Relaxed structures: KLiMnCl6

Films of KLiMnCl6 with (11-20) faces were cut to different thicknesses. Each has the bulk's composition, and bare surfaces. The in-plane lattice was held at the bulk's, and all atoms relaxed.

KLiMnCl6 (P312), spin-polarized, relaxed in HSE06:
{"group": "P312", "cell": {"a": 6.36, "c": 6.91}, "sites": [["Cl", "6l", 0.3849, 0.0317, 0.691], ["K", "1a", 0, 0, 0], ["Li", "1d", "1/3", "2/3", 0.5], ["Mn", "1f", "2/3", "1/3", 0.5]]}

The (11-20) surface of KLiMnCl6 (P312), 6.2 Å film, spin-polarized, relaxed in HSE06:
18
Lattice="6.9091 0 0 0 11.0159 0 0 0 18.6735" pbc="T T F"
Cl 4.548 3.392 6.458
Cl 4.682 7.514 7.267
Cl 5.421 10.609 7.613
Cl 2.296 0.111 7.887
Li 4.138 1.611 7.967
Cl 2.639 3.849 8.145
Mn 3.64 9.288 8.103
K 6.536 5.171 8.323
Cl 1.801 8.027 8.645
Cl 5.108 2.519 10.028
K 0.373 10.679 10.35
Cl 4.27 9.356 10.528
Mn 3.269 3.78 10.571
Li 2.771 7.119 10.707
Cl 4.613 5.619 10.786
Cl 1.488 5.101 11.061
Cl 2.227 2.006 11.407
Cl 2.361 8.9 12.216

The (11-20) surface of KLiMnCl6 (P312), 6.2 Å film, spin-polarized, relaxed in PBEsol:
18
Lattice="6.8528 0 0 0 10.7943 0 0 0 18.6735" pbc="T T F"
Cl 4.895 3.197 6.308
Cl 4.873 7.415 7.584
Cl 5.473 10.456 7.686
Cl 2.394 0.108 7.873
Li 4.195 1.718 7.858
Mn 3.748 9.155 8.231
Cl 2.791 3.874 8.287
K 6.443 4.776 8.335
Cl 1.903 7.875 8.515
Cl 4.95 2.478 10.158
K 0.41 10.173 10.339
Mn 3.105 3.758 10.443
Cl 4.062 9.271 10.386
Cl 4.459 5.505 10.8
Li 2.658 7.115 10.815
Cl 1.38 5.059 10.987
Cl 1.98 2.018 11.09
Cl 1.958 8.594 12.365

The (11-20) surface of KLiMnCl6 (P312), 6.2 Å film, spin-polarized, relaxed in r2SCAN:
18
Lattice="6.8611 0 0 0 10.9112 0 0 0 18.6735" pbc="T T F"
Cl 4.619 3.331 6.368
Cl 4.605 7.398 7.361
Cl 5.4 10.48 7.635
Cl 2.276 0.145 7.856
Li 4.154 1.635 7.946
Mn 3.589 9.208 8.136
Cl 2.745 3.863 8.201
K 6.505 5.068 8.331
Cl 1.701 7.972 8.639
Cl 5.16 2.516 10.034
K 0.357 10.524 10.343
Mn 3.272 3.752 10.538
Cl 4.116 9.318 10.473
Li 2.707 7.091 10.728
Cl 4.585 5.601 10.818
Cl 1.461 5.025 11.039
Cl 2.256 1.943 11.313
Cl 2.242 8.787 12.306

The (11-20) surface of KLiMnCl6 (P312), 9.3 Å film, spin-polarized, relaxed in HSE06:
27
Lattice="6.9091 0 0 0 11.0159 0 0 0 21.7895" pbc="T T F"
Cl 2.614 8.247 6.216
Cl 6.305 2.934 6.845
Cl 4.332 10.874 6.987
Cl 1.307 10.913 7.765
Li 4.593 2.135 7.918
Mn 2.924 9.475 7.947
K 0.285 5.399 8.096
Cl 2.811 3.556 8.716
Cl 4.683 8.549 9.05
Cl 1.6 8.184 9.319
Cl 4.991 1.981 10.367
Cl 4.987 5.227 10.501
Mn 3.455 3.569 10.895
Li 3.455 7.266 10.895
K 0 10.472 10.895
Cl 1.922 5.227 11.289
Cl 1.918 1.981 11.423
Cl 5.31 8.184 12.471
Cl 2.227 8.549 12.739
Cl 4.098 3.556 13.074
K 6.624 5.399 13.693
Mn 3.985 9.475 13.843
Li 2.316 2.135 13.872
Cl 5.602 10.913 14.024
Cl 2.577 10.874 14.802
Cl 0.604 2.934 14.945
Cl 4.295 8.247 15.573

The (11-20) surface of KLiMnCl6 (P312), 9.3 Å film, spin-polarized, relaxed in PBEsol:
27
Lattice="6.8528 0 0 0 10.7943 0 0 0 21.7895" pbc="T T F"
Cl 2.651 8.058 6.279
Cl 4.399 10.653 7.026
Cl 6.512 2.707 7.122
Cl 1.379 10.771 7.784
Li 4.641 2.024 8.047
Mn 2.946 9.305 7.958
K 0.332 5.298 8.253
Cl 2.903 3.525 8.703
Cl 4.673 8.379 9.1
Cl 1.603 8.064 9.334
Cl 4.975 1.946 10.466
Cl 4.973 5.158 10.576
Mn 3.426 3.513 10.895
Li 3.426 7.169 10.895
K 0 10.252 10.895
Cl 1.88 5.158 11.213
Cl 1.877 1.946 11.324
Cl 5.25 8.064 12.456
Cl 2.18 8.379 12.69
Cl 3.949 3.525 13.086
K 6.521 5.298 13.536
Li 2.212 2.024 13.742
Mn 3.907 9.305 13.831
Cl 5.474 10.771 14.005
Cl 0.341 2.707 14.668
Cl 2.454 10.653 14.763
Cl 4.202 8.058 15.511

The (11-20) surface of KLiMnCl6 (P312), 9.3 Å film, spin-polarized, relaxed in r2SCAN:
27
Lattice="6.8611 0 0 0 10.9112 0 0 0 21.7895" pbc="T T F"
Cl 2.545 8.12 6.267
Cl 6.372 2.864 6.965
Cl 4.294 10.784 6.952
Cl 1.283 10.864 7.836
Li 4.576 2.067 7.963
Mn 2.894 9.397 7.952
K 0.322 5.443 8.14
Cl 2.793 3.509 8.708
Cl 4.682 8.475 9.03
Cl 1.595 8.124 9.384
Cl 4.969 1.921 10.383
Cl 4.972 5.174 10.5
Mn 3.431 3.515 10.895
Li 3.431 7.211 10.895
K 0 10.369 10.895
Cl 1.889 5.174 11.289
Cl 1.892 1.921 11.406
Cl 5.266 8.124 12.406
Cl 2.179 8.475 12.759
Cl 4.068 3.509 13.082
K 6.539 5.443 13.65
Li 2.285 2.067 13.827
Mn 3.967 9.397 13.837
Cl 5.578 10.864 13.954
Cl 0.489 2.864 14.824
Cl 2.567 10.784 14.838
Cl 4.316 8.12 15.523

The (11-20) surface of KLiMnCl6 (P312), 12.5 Å film, spin-polarized, relaxed in HSE06:
36
Lattice="6.9091 0 0 0 11.0159 0 0 0 24.9054" pbc="T T F"
Cl 4.087 8.272 6.134
Cl 5.365 3.437 6.631
Cl 2.332 10.921 7.421
Cl 5.415 10.922 7.44
Li 4.053 2.153 7.827
K 0.021 5.529 7.914
Mn 3.866 9.411 7.931
Cl 2.23 8.113 8.832
Cl 2.02 3.274 9.009
Cl 5.335 8.399 9.29
Cl 4.527 5.139 10.038
K 0.376 10.966 10.141
Cl 4.568 1.904 10.233
Mn 3.179 3.567 10.957
Li 3.46 7.13 10.981
Cl 1.796 5.275 11.57
Cl 1.831 2.054 12.015
Cl 2.548 9.199 12.004
Cl 4.361 3.692 12.901
Cl 5.078 7.562 12.89
Cl 5.113 10.783 13.336
Li 3.449 1.622 13.924
Mn 3.73 9.075 13.949
Cl 2.342 7.412 14.672
K 6.533 5.458 14.764
Cl 2.382 10.647 14.867
Cl 1.574 2.891 15.616
Cl 4.889 8.782 15.897
Cl 4.679 2.605 16.074
K 6.888 0.022 16.992
Mn 3.044 3.904 16.974
Li 2.856 7.661 17.079
Cl 1.494 5.414 17.465
Cl 4.577 5.413 17.484
Cl 1.544 8.945 18.274
Cl 2.822 2.764 18.771

The (11-20) surface of KLiMnCl6 (P312), 12.5 Å film, spin-polarized, relaxed in PBEsol:
36
Lattice="6.8528 0 0 0 10.7943 0 0 0 24.9054" pbc="T T F"
Cl 3.963 8.059 6.275
Cl 5.649 3.166 7.076
Cl 5.349 10.705 7.528
Cl 2.292 10.772 7.453
Li 3.961 2.027 7.99
Mn 3.779 9.244 8.006
K 0.079 5.456 8.399
Cl 2.094 8.065 8.977
Cl 1.833 3.024 9.106
Cl 5.194 8.231 9.396
Cl 4.251 5.01 9.931
K 0.374 0.061 10.119
Cl 4.4 1.809 10.388
Mn 3.004 3.481 11.002
Li 3.375 7.051 10.974
Cl 1.592 5.189 11.516
Cl 2.647 9.171 12.025
Cl 1.707 2.026 12.158
Cl 5.146 7.423 12.748
Cl 4.206 3.774 12.88
Cl 5.261 10.586 13.389
Li 3.478 1.654 13.932
Mn 3.849 8.878 13.903
Cl 2.452 7.206 14.517
K 6.478 5.458 14.787
Cl 2.602 10.407 14.974
Cl 1.659 2.833 15.509
Cl 5.019 8.421 15.799
Cl 4.759 2.668 15.928
K 6.773 0.059 16.506
Mn 3.074 3.847 16.899
Li 2.891 7.424 16.915
Cl 1.504 5.308 17.378
Cl 4.561 5.375 17.452
Cl 1.204 8.563 17.829
Cl 2.89 2.662 18.631

The (11-20) surface of KLiMnCl6 (P312), 12.5 Å film, spin-polarized, relaxed in r2SCAN:
36
Lattice="6.8611 0 0 0 10.9112 0 0 0 24.9054" pbc="T T F"
Cl 4.077 8.11 6.232
Cl 5.492 3.295 6.895
Cl 2.331 10.875 7.405
Cl 5.421 10.824 7.478
Li 3.95 2.011 7.9
Mn 3.838 9.337 7.972
K 0.053 5.571 8.233
Cl 2.13 8.124 8.923
Cl 1.823 3.105 9.053
Cl 5.257 8.343 9.407
Cl 4.294 5.076 9.924
K 0.392 10.905 10.13
Cl 4.421 1.836 10.312
Mn 3.014 3.521 10.968
Li 3.395 7.125 10.958
Cl 1.601 5.243 11.524
Cl 2.623 9.235 12.036
Cl 1.713 2.033 12.118
Cl 5.148 7.488 12.788
Cl 4.238 3.779 12.87
Cl 5.26 10.699 13.381
Li 3.466 1.669 13.948
Mn 3.847 8.977 13.937
Cl 2.44 7.291 14.593
K 6.469 5.449 14.776
Cl 2.567 10.532 14.981
Cl 1.604 2.887 15.498
Cl 5.038 8.56 15.853
Cl 4.731 2.669 15.983
K 6.809 0.115 16.672
Mn 3.023 3.881 16.934
Li 2.912 7.467 17.006
Cl 1.44 5.368 17.427
Cl 4.53 5.419 17.5
Cl 1.369 8.75 18.01
Cl 2.784 2.655 18.674
